Relaxed structures: WMo5

In WMo5, every W atom was replaced by Al, Ti, Nb or Ta. Each began in the structure of WMo5, and the atoms and the lattice relaxed within its symmetry.

WMo5 (Cmmm), relaxed in r2SCAN (our DFT code):
{"group": "Cmmm", "cell": {"a": 3.156, "b": 13.386, "c": 4.457}, "sites": [["Mo", "2c", 0, 0.5, 0.5], ["Mo", "4i", 0, 0.3333, 0], ["Mo", "4j", 0, 0.1668, 0.5], ["W", "2a", 0, 0, 0]]}

WMo5 (Cmmm), relaxed in PBEsol (our DFT code):
{"group": "Cmmm", "cell": {"a": 3.136, "b": 13.293, "c": 4.431}, "sites": [["Mo", "2c", 0, 0.5, 0.5], ["Mo", "4i", 0, 0.3332, 0], ["Mo", "4j", 0, 0.1668, 0.5], ["W", "2a", 0, 0, 0]]}

WMo5 (Cmmm), relaxed in optPBE-vdW (VASP):
{"group": "Cmmm", "cell": {"a": 3.175, "b": 13.462, "c": 4.486}, "sites": [["Mo", "2c", 0, 0.5, 0.5], ["Mo", "4i", 0, 0.3333, 0], ["Mo", "4j", 0, 0.1668, 0.5], ["W", "2a", 0, 0, 0]]}

WMo5 (Cmmm), relaxed in r2SCAN+SOC (our DFT code):
{"group": "Cmmm", "cell": {"a": 3.156, "b": 13.379, "c": 4.46}, "sites": [["Mo", "2c", 0, 0.5, 0.5], ["Mo", "4i", 0, 0.3333, 0], ["Mo", "4j", 0, 0.1668, 0.5], ["W", "2a", 0, 0, 0]]}

WMo5 (Cmmm), relaxed in HSE06 (our DFT code):
{"group": "Cmmm", "cell": {"a": 3.141, "b": 13.324, "c": 4.439}, "sites": [["Mo", "2c", 0, 0.5, 0.5], ["Mo", "4i", 0, 0.3331, 0], ["Mo", "4j", 0, 0.1668, 0.5], ["W", "2a", 0, 0, 0]]}

WMo5 (Cmmm), relaxed in optB88-vdW (CP2K):
{"group": "Cmmm", "cell": {"a": 3.175, "b": 13.461, "c": 4.489}, "sites": [["Mo", "2c", 0, 0.5, 0.5], ["Mo", "4i", 0, 0.3332, 0], ["Mo", "4j", 0, 0.1668, 0.5], ["W", "2a", 0, 0, 0]]}

AlMo5 (Cmmm), relaxed in r2SCAN (our DFT code):
{"group": "Cmmm", "cell": {"a": 3.161, "b": 13.257, "c": 4.432}, "sites": [["Al", "2a", 0, 0, 0], ["Mo", "2c", 0, 0.5, 0.5], ["Mo", "4i", 0, 0.3282, 0], ["Mo", "4j", 0, 0.1611, 0.5]]}

AlMo5 (Cmmm), relaxed in PBEsol (our DFT code):
{"group": "Cmmm", "cell": {"a": 3.141, "b": 13.201, "c": 4.393}, "sites": [["Al", "2a", 0, 0, 0], ["Mo", "2c", 0, 0.5, 0.5], ["Mo", "4i", 0, 0.3284, 0], ["Mo", "4j", 0, 0.1614, 0.5]]}

AlMo5 (Cmmm), relaxed in optPBE-vdW (VASP):
{"group": "Cmmm", "cell": {"a": 3.183, "b": 13.36, "c": 4.448}, "sites": [["Al", "2a", 0, 0, 0], ["Mo", "2c", 0, 0.5, 0.5], ["Mo", "4i", 0, 0.3283, 0], ["Mo", "4j", 0, 0.1612, 0.5]]}

AlMo5 (Cmmm), relaxed in r2SCAN+SOC (our DFT code):
{"group": "Cmmm", "cell": {"a": 3.161, "b": 13.259, "c": 4.432}, "sites": [["Al", "2a", 0, 0, 0], ["Mo", "2c", 0, 0.5, 0.5], ["Mo", "4i", 0, 0.3281, 0], ["Mo", "4j", 0, 0.1611, 0.5]]}

AlMo5 (Cmmm), relaxed in HSE06 (our DFT code):
{"group": "Cmmm", "cell": {"a": 3.144, "b": 13.202, "c": 4.418}, "sites": [["Al", "2a", 0, 0, 0], ["Mo", "2c", 0, 0.5, 0.5], ["Mo", "4i", 0, 0.3274, 0], ["Mo", "4j", 0, 0.1608, 0.5]]}

AlMo5 (Cmmm), relaxed in optB88-vdW (CP2K):
{"group": "Cmmm", "cell": {"a": 3.186, "b": 13.376, "c": 4.447}, "sites": [["Al", "2a", 0, 0, 0], ["Mo", "2c", 0, 0.5, 0.5], ["Mo", "4i", 0, 0.3281, 0], ["Mo", "4j", 0, 0.1609, 0.5]]}

TiMo5 (Cmmm), relaxed in r2SCAN (our DFT code):
{"group": "Cmmm", "cell": {"a": 3.15, "b": 13.378, "c": 4.448}, "sites": [["Mo", "2c", 0, 0.5, 0.5], ["Mo", "4i", 0, 0.3301, 0], ["Mo", "4j", 0, 0.1643, 0.5], ["Ti", "2a", 0, 0, 0]]}

TiMo5 (Cmmm), relaxed in PBEsol (our DFT code):
{"group": "Cmmm", "cell": {"a": 3.128, "b": 13.266, "c": 4.421}, "sites": [["Mo", "2c", 0, 0.5, 0.5], ["Mo", "4i", 0, 0.3306, 0], ["Mo", "4j", 0, 0.1646, 0.5], ["Ti", "2a", 0, 0, 0]]}

TiMo5 (Cmmm), relaxed in optPBE-vdW (VASP):
{"group": "Cmmm", "cell": {"a": 3.168, "b": 13.438, "c": 4.476}, "sites": [["Mo", "2c", 0, 0.5, 0.5], ["Mo", "4i", 0, 0.3306, 0], ["Mo", "4j", 0, 0.1645, 0.5], ["Ti", "2a", 0, 0, 0]]}

TiMo5 (Cmmm), relaxed in r2SCAN+SOC (our DFT code):
{"group": "Cmmm", "cell": {"a": 3.15, "b": 13.382, "c": 4.447}, "sites": [["Mo", "2c", 0, 0.5, 0.5], ["Mo", "4i", 0, 0.3301, 0], ["Mo", "4j", 0, 0.1643, 0.5], ["Ti", "2a", 0, 0, 0]]}

TiMo5 (Cmmm), relaxed in HSE06 (our DFT code):
{"group": "Cmmm", "cell": {"a": 3.134, "b": 13.359, "c": 4.415}, "sites": [["Mo", "2c", 0, 0.5, 0.5], ["Mo", "4i", 0, 0.3297, 0], ["Mo", "4j", 0, 0.164, 0.5], ["Ti", "2a", 0, 0, 0]]}

TiMo5 (Cmmm), relaxed in optB88-vdW (CP2K):
{"group": "Cmmm", "cell": {"a": 3.168, "b": 13.44, "c": 4.474}, "sites": [["Mo", "2c", 0, 0.5, 0.5], ["Mo", "4i", 0, 0.3308, 0], ["Mo", "4j", 0, 0.1645, 0.5], ["Ti", "2a", 0, 0, 0]]}

NbMo5 (Cmmm), relaxed in r2SCAN (our DFT code):
{"group": "Cmmm", "cell": {"a": 3.174, "b": 13.467, "c": 4.487}, "sites": [["Mo", "2c", 0, 0.5, 0.5], ["Mo", "4i", 0, 0.3304, 0], ["Mo", "4j", 0, 0.1672, 0.5], ["Nb", "2a", 0, 0, 0]]}

NbMo5 (Cmmm), relaxed in PBEsol (our DFT code):
{"group": "Cmmm", "cell": {"a": 3.151, "b": 13.371, "c": 4.457}, "sites": [["Mo", "2c", 0, 0.5, 0.5], ["Mo", "4i", 0, 0.3306, 0], ["Mo", "4j", 0, 0.1673, 0.5], ["Nb", "2a", 0, 0, 0]]}

NbMo5 (Cmmm), relaxed in optPBE-vdW (VASP):
{"group": "Cmmm", "cell": {"a": 3.191, "b": 13.538, "c": 4.512}, "sites": [["Mo", "2c", 0, 0.5, 0.5], ["Mo", "4i", 0, 0.3307, 0], ["Mo", "4j", 0, 0.1672, 0.5], ["Nb", "2a", 0, 0, 0]]}

NbMo5 (Cmmm), relaxed in r2SCAN+SOC (our DFT code):
{"group": "Cmmm", "cell": {"a": 3.174, "b": 13.468, "c": 4.488}, "sites": [["Mo", "2c", 0, 0.5, 0.5], ["Mo", "4i", 0, 0.3305, 0], ["Mo", "4j", 0, 0.1672, 0.5], ["Nb", "2a", 0, 0, 0]]}

NbMo5 (Cmmm), relaxed in HSE06 (our DFT code):
{"group": "Cmmm", "cell": {"a": 3.155, "b": 13.425, "c": 4.463}, "sites": [["Mo", "2c", 0, 0.5, 0.5], ["Mo", "4i", 0, 0.3303, 0], ["Mo", "4j", 0, 0.1671, 0.5], ["Nb", "2a", 0, 0, 0]]}

NbMo5 (Cmmm), relaxed in optB88-vdW (CP2K):
{"group": "Cmmm", "cell": {"a": 3.194, "b": 13.551, "c": 4.516}, "sites": [["Mo", "2c", 0, 0.5, 0.5], ["Mo", "4i", 0, 0.3305, 0], ["Mo", "4j", 0, 0.1673, 0.5], ["Nb", "2a", 0, 0, 0]]}

TaMo5 (Cmmm), relaxed in optPBE-vdW (VASP):
{"group": "Cmmm", "cell": {"a": 3.194, "b": 13.536, "c": 4.515}, "sites": [["Mo", "2c", 0, 0.5, 0.5], ["Mo", "4i", 0, 0.3305, 0], ["Mo", "4j", 0, 0.1668, 0.5], ["Ta", "2a", 0, 0, 0]]}

TaMo5 (Cmmm), relaxed in r2SCAN+SOC (our DFT code):
{"group": "Cmmm", "cell": {"a": 3.175, "b": 13.457, "c": 4.488}, "sites": [["Mo", "2c", 0, 0.5, 0.5], ["Mo", "4i", 0, 0.3304, 0], ["Mo", "4j", 0, 0.1667, 0.5], ["Ta", "2a", 0, 0, 0]]}

TaMo5 (Cmmm), relaxed in HSE06 (our DFT code):
{"group": "Cmmm", "cell": {"a": 3.16, "b": 13.43, "c": 4.464}, "sites": [["Mo", "2c", 0, 0.5, 0.5], ["Mo", "4i", 0, 0.3299, 0], ["Mo", "4j", 0, 0.1667, 0.5], ["Ta", "2a", 0, 0, 0]]}

TaMo5 (Cmmm), relaxed in optB88-vdW (CP2K):
{"group": "Cmmm", "cell": {"a": 3.193, "b": 13.538, "c": 4.514}, "sites": [["Mo", "2c", 0, 0.5, 0.5], ["Mo", "4i", 0, 0.3305, 0], ["Mo", "4j", 0, 0.1668, 0.5], ["Ta", "2a", 0, 0, 0]]}
